Computed properties of VZnAlGa (Pmm2)

This crystal was modelled from VZnGa2 (I-4m2) by making a 2 + 2 superlattice of Ga and Al (001) planes.

How was it computed?
Structure relaxed by r2SCAN in the program VASP. Relaxed separately: the machine-learned potential PET-OMAD-S.

Computing times, on virtual CPUs of a shared Intel Xeon server
Method | k-points | One run
r2SCAN (VASP) | 10×10×4 | not given
MS-PBEl (VASP) | 10×10×4 | not given
PET-OMAD-S | n/a | 1.1 s on 1 CPU
PBEsol+DMFT (w2dynamics) | 10×10×4 | 10 min on 8 CPUs
One run is the wall time to compute the 8-atom cell from scratch, at fixed geometry with those k-points, plus any analysis of its bands, orbitals and charges, which differs between methods. DMFT's k-points and times are for primitive cells, which can have fewer atoms, and one run covers its bands and all the iterations of its loop.

The density of states is a broadened average over interpolated bands, and can be 20% or more from the value at the Fermi level itself.

Where are the atoms?
data_VZnAlGa
_symmetry_space_group_name_H-M 'Pmm2'
_symmetry_Int_Tables_number 25
_cell_length_a 3.649
_cell_length_b 3.661
_cell_length_c 8.497
_cell_angle_alpha 90
_cell_angle_beta 90
_cell_angle_gamma 90
loop_
_atom_site_label
_atom_site_fract_x
_atom_site_fract_y
_atom_site_fract_z
V1 0 0 0.0005
V2 0.5 0.5 0.5014
Zn1 0 0.5 0.2466
Zn2 0.5 0 0.753
Al1 0.5 0.5 0.0004
Ga1 0 0 0.4965
Al2 0.5 0 0.2491
Ga2 0 0.5 0.7526

What does the calculation predict?
Property | Method and value
Formation energy (eV/atom) | r2SCAN gives −0.176, PET-OMAD-S gives −0.171
Volume per atom (Å³) | r2SCAN gives 14.19, PET-OMAD-S gives 14.04
Bulk modulus (GPa) | PET-OMAD-S gives 123
Density of states within 0.4 eV of E_F (states/eV per atom) | r2SCAN gives 0.53

It has no band gap in r2SCAN, and the states at the Fermi level are mainly V d. Dynamical mean-field theory (PBEsol+DMFT in w2dynamics; U = 4.9 eV and J = 0.64 eV on V d) describes the paramagnet at 600 K. Such results depend on U and J. The paramagnet is a Fermi liquid. It has a mass enhancement of 1.5 and no large unscreened d moment.

What is known of its stability?
At 0 K, PET-OMAD-S finds no imaginary vibration in a supercell of 32 atoms.